Relaxed structures: Sc4SiTe3

In Sc4SiTe3, one Te atom in 15 (site 1 of 2) was replaced by P, Se or I. All runs used one cell of 40 atoms, in which the atoms and the lattice relaxed.

Sc4SiTe3 (I4/mmm), relaxed in r2SCAN+rVV10:
{"group": "I4/mmm", "cell": {"a": 5.748, "c": 11.671}, "sites": [["Sc", "4c", 0, 0.5, 0], ["Sc", "4e", 0, 0, 0.2244], ["Si", "2a", 0, 0, 0], ["Te", "2b", 0, 0, 0.5], ["Te", "4d", 0, 0.5, 0.25]]}

P substituting for Te (site 1 of 2) in Sc4SiTe3 (I4/mmm), 1 in 15, relaxed in r2SCAN:
{"group": "I4/m", "cell": {"a": 12.85, "c": 11.642}, "sites": [["P", "2b", 0, 0, 0.5], ["Sc", "4c", 0, 0.5, 0], ["Sc", "4e", 0, 0, 0.2385], ["Sc", "8h", 0.0918, 0.8175, 0.5], ["Sc", "8h", 0.0968, 0.8005, 0], ["Sc", "16i", 0.0994, 0.2991, 0.2752], ["Si", "2a", 0, 0, 0], ["Si", "8h", 0.0998, 0.2995, 0.5], ["Te", "4d", 0, 0.5, 0.25], ["Te", "8h", 0.1059, 0.3016, 0], ["Te", "16i", 0.1003, 0.7992, 0.2499]]}

P substituting for Te (site 1 of 2) in Sc4SiTe3 (I4/mmm), 1 in 15, relaxed in PBEsol:
{"group": "I4/m", "cell": {"a": 12.684, "c": 11.441}, "sites": [["P", "2b", 0, 0, 0.5], ["Sc", "4c", 0, 0.5, 0], ["Sc", "4e", 0, 0, 0.2469], ["Sc", "8h", 0.0921, 0.8169, 0.5], ["Sc", "8h", 0.096, 0.8, 0], ["Sc", "16i", 0.099, 0.299, 0.2718], ["Si", "2a", 0, 0, 0], ["Si", "8h", 0.0999, 0.2998, 0.5], ["Te", "4d", 0, 0.5, 0.25], ["Te", "8h", 0.1072, 0.3016, 0], ["Te", "16i", 0.1007, 0.7991, 0.2499]]}

P substituting for Te (site 1 of 2) in Sc4SiTe3 (I4/mmm), 1 in 15, relaxed in r2SCAN+rVV10:
{"group": "I4/m", "cell": {"a": 12.805, "c": 11.578}, "sites": [["P", "2b", 0, 0, 0.5], ["Sc", "4c", 0, 0.5, 0], ["Sc", "4e", 0, 0, 0.2408], ["Sc", "8h", 0.092, 0.8171, 0.5], ["Sc", "8h", 0.0966, 0.8005, 0], ["Sc", "16i", 0.0994, 0.2991, 0.2741], ["Si", "2a", 0, 0, 0], ["Si", "8h", 0.0999, 0.2997, 0.5], ["Te", "4d", 0, 0.5, 0.25], ["Te", "8h", 0.1062, 0.3016, 0], ["Te", "16i", 0.1004, 0.7992, 0.2499]]}

P substituting for Te (site 1 of 2) in Sc4SiTe3 (I4/mmm), 1 in 15, relaxed in HSE06:
{"group": "I4/m", "cell": {"a": 12.791, "c": 11.589}, "sites": [["P", "2b", 0, 0, 0.5], ["Sc", "4c", 0, 0.5, 0], ["Sc", "4e", 0, 0, 0.2406], ["Sc", "8h", 0.092, 0.8176, 0.5], ["Sc", "8h", 0.0965, 0.8004, 0], ["Sc", "16i", 0.0991, 0.299, 0.275], ["Si", "2a", 0, 0, 0], ["Si", "8h", 0.0999, 0.2998, 0.5], ["Te", "4d", 0, 0.5, 0.25], ["Te", "8h", 0.1065, 0.3017, 0], ["Te", "16i", 0.1006, 0.799, 0.2498]]}

Se substituting for Te (site 1 of 2) in Sc4SiTe3 (I4/mmm), 1 in 15, relaxed in r2SCAN:
{"group": "I4/m", "cell": {"a": 12.843, "c": 11.72}, "sites": [["Sc", "4c", 0, 0.5, 0], ["Sc", "4e", 0, 0, 0.2245], ["Sc", "8h", 0.0953, 0.8091, 0.5], ["Sc", "8h", 0.0983, 0.7992, 0], ["Sc", "16i", 0.0999, 0.2994, 0.2766], ["Se", "2b", 0, 0, 0.5], ["Si", "2a", 0, 0, 0], ["Si", "8h", 0.0997, 0.299, 0.5], ["Te", "4d", 0, 0.5, 0.25], ["Te", "8h", 0.1042, 0.3013, 0], ["Te", "16i", 0.0998, 0.8, 0.25]]}

Se substituting for Te (site 1 of 2) in Sc4SiTe3 (I4/mmm), 1 in 15, relaxed in PBEsol:
{"group": "I4/m", "cell": {"a": 12.683, "c": 11.505}, "sites": [["Sc", "4c", 0, 0.5, 0], ["Sc", "4e", 0, 0, 0.2301], ["Sc", "8h", 0.0952, 0.8095, 0.5], ["Sc", "8h", 0.0977, 0.7991, 0], ["Sc", "16i", 0.0996, 0.2993, 0.2726], ["Se", "2b", 0, 0, 0.5], ["Si", "2a", 0, 0, 0], ["Si", "8h", 0.0997, 0.2992, 0.5], ["Te", "4d", 0, 0.5, 0.25], ["Te", "8h", 0.105, 0.3013, 0], ["Te", "16i", 0.1001, 0.7998, 0.25]]}

Se substituting for Te (site 1 of 2) in Sc4SiTe3 (I4/mmm), 1 in 15, relaxed in r2SCAN+rVV10:
{"group": "I4/m", "cell": {"a": 12.8, "c": 11.649}, "sites": [["Sc", "4c", 0, 0.5, 0], ["Sc", "4e", 0, 0, 0.2262], ["Sc", "8h", 0.0954, 0.8091, 0.5], ["Sc", "8h", 0.0982, 0.7993, 0], ["Sc", "16i", 0.0999, 0.2994, 0.2753], ["Se", "2b", 0, 0, 0.5], ["Si", "2a", 0, 0, 0], ["Si", "8h", 0.0997, 0.2991, 0.5], ["Te", "4d", 0, 0.5, 0.25], ["Te", "8h", 0.1043, 0.3013, 0], ["Te", "16i", 0.0998, 0.8, 0.25]]}

Se substituting for Te (site 1 of 2) in Sc4SiTe3 (I4/mmm), 1 in 15, relaxed in HSE06:
{"group": "I4/m", "cell": {"a": 12.782, "c": 11.674}, "sites": [["Sc", "4c", 0, 0.5, 0], ["Sc", "4e", 0, 0, 0.2247], ["Sc", "8h", 0.0952, 0.8091, 0.5], ["Sc", "8h", 0.0982, 0.7991, 0], ["Sc", "16i", 0.0998, 0.2994, 0.2765], ["Se", "2b", 0, 0, 0.5], ["Si", "2a", 0, 0, 0], ["Si", "8h", 0.0998, 0.2991, 0.5], ["Te", "4d", 0, 0.5, 0.25], ["Te", "8h", 0.1044, 0.3013, 0], ["Te", "16i", 0.0999, 0.7999, 0.25]]}

I substituting for Te (site 1 of 2) in Sc4SiTe3 (I4/mmm), 1 in 15, relaxed in r2SCAN:
{"group": "I4/m", "cell": {"a": 12.899, "c": 11.783}, "sites": [["I", "2b", 0, 0, 0.5], ["Sc", "4c", 0, 0.5, 0], ["Sc", "4e", 0, 0, 0.2163], ["Sc", "8h", 0.1015, 0.7997, 0], ["Sc", "8h", 0.1026, 0.7923, 0.5], ["Sc", "16i", 0.1003, 0.3002, 0.278], ["Si", "2a", 0, 0, 0], ["Si", "8h", 0.1, 0.2992, 0.5], ["Te", "4d", 0, 0.5, 0.25], ["Te", "8h", 0.0971, 0.2992, 0], ["Te", "16i", 0.0996, 0.8008, 0.2508]]}

I substituting for Te (site 1 of 2) in Sc4SiTe3 (I4/mmm), 1 in 15, relaxed in PBEsol:
{"group": "I4/m", "cell": {"a": 12.739, "c": 11.557}, "sites": [["I", "2b", 0, 0, 0.5], ["Sc", "4c", 0, 0.5, 0], ["Sc", "4e", 0, 0, 0.2207], ["Sc", "8h", 0.1014, 0.7999, 0], ["Sc", "8h", 0.1026, 0.7932, 0.5], ["Sc", "16i", 0.1003, 0.3002, 0.2736], ["Si", "2a", 0, 0, 0], ["Si", "8h", 0.1, 0.2993, 0.5], ["Te", "4d", 0, 0.5, 0.25], ["Te", "8h", 0.0972, 0.2993, 0], ["Te", "16i", 0.0996, 0.8008, 0.2506]]}

I substituting for Te (site 1 of 2) in Sc4SiTe3 (I4/mmm), 1 in 15, relaxed in r2SCAN+rVV10:
{"group": "I4/m", "cell": {"a": 12.857, "c": 11.707}, "sites": [["I", "2b", 0, 0, 0.5], ["Sc", "4c", 0, 0.5, 0], ["Sc", "4e", 0, 0, 0.2177], ["Sc", "8h", 0.1016, 0.7994, 0], ["Sc", "8h", 0.1025, 0.7926, 0.5], ["Sc", "16i", 0.1003, 0.3002, 0.2766], ["Si", "2a", 0, 0, 0], ["Si", "8h", 0.1, 0.2991, 0.5], ["Te", "4d", 0, 0.5, 0.25], ["Te", "8h", 0.0972, 0.2992, 0], ["Te", "16i", 0.0996, 0.8008, 0.2507]]}

I substituting for Te (site 1 of 2) in Sc4SiTe3 (I4/mmm), 1 in 15, relaxed in HSE06:
{"group": "I4/m", "cell": {"a": 12.836, "c": 11.74}, "sites": [["I", "2b", 0, 0, 0.5], ["Sc", "4c", 0, 0.5, 0], ["Sc", "4e", 0, 0, 0.2162], ["Sc", "8h", 0.1018, 0.792, 0.5], ["Sc", "8h", 0.102, 0.7988, 0], ["Sc", "16i", 0.1005, 0.3002, 0.2781], ["Si", "2a", 0, 0, 0], ["Si", "8h", 0.1, 0.299, 0.5], ["Te", "4d", 0, 0.5, 0.25], ["Te", "8h", 0.0969, 0.2992, 0], ["Te", "16i", 0.0995, 0.8009, 0.2508]]}

I substituting for Te (site 1 of 2) in Sc4SiTe3 (I4/mmm), 1 in 15, relaxed in HISS:
{"group": "I4/m", "cell": {"a": 12.82, "c": 11.781}, "sites": [["I", "2b", 0, 0, 0.5], ["Sc", "4c", 0, 0.5, 0], ["Sc", "4e", 0, 0, 0.2142], ["Sc", "8h", 0.1013, 0.7918, 0.5], ["Sc", "8h", 0.1023, 0.7984, 0], ["Sc", "16i", 0.1005, 0.3, 0.2803], ["Si", "2a", 0, 0, 0], ["Si", "8h", 0.1001, 0.2989, 0.5], ["Te", "4d", 0, 0.5, 0.25], ["Te", "8h", 0.0969, 0.2992, 0], ["Te", "16i", 0.0994, 0.8008, 0.2508]]}
